Relaxed structures: MgLaScO4

Hydrostatic pressure was applied to MgLaScO4. The atoms and the lattice relaxed at each pressure.

MgLaScO4 (I4mm), at 2 GPa, relaxed in PBEsol (Quantum ESPRESSO):
{"group": "I4mm", "cell": {"a": 3.784, "c": 11.685}, "sites": [["La", "2a", 0, 0, 0.3591], ["Mg", "2a", 0, 0, 0.0094], ["O", "2a", 0, 0, 0.1766], ["O", "2a", 0, 0, 0.8036], ["O", "4b", 0, 0.5, 0.0098], ["Sc", "2a", 0, 0, 0.6316]]}

MgLaScO4 (I4mm), at 4 GPa, relaxed in PBEsol (Quantum ESPRESSO):
{"group": "I4mm", "cell": {"a": 3.765, "c": 11.643}, "sites": [["La", "2a", 0, 0, 0.3591], ["Mg", "2a", 0, 0, 0.0086], ["O", "2a", 0, 0, 0.1762], ["O", "2a", 0, 0, 0.8044], ["O", "4b", 0, 0.5, 0.0101], ["Sc", "2a", 0, 0, 0.6315]]}

MgLaScO4 (I4mm), at 8 GPa, relaxed in PBEsol (Quantum ESPRESSO):
{"group": "I4mm", "cell": {"a": 3.732, "c": 11.566}, "sites": [["La", "2a", 0, 0, 0.359], ["Mg", "2a", 0, 0, 0.0071], ["O", "2a", 0, 0, 0.1756], ["O", "2a", 0, 0, 0.8058], ["O", "4b", 0, 0.5, 0.0106], ["Sc", "2a", 0, 0, 0.6313]]}
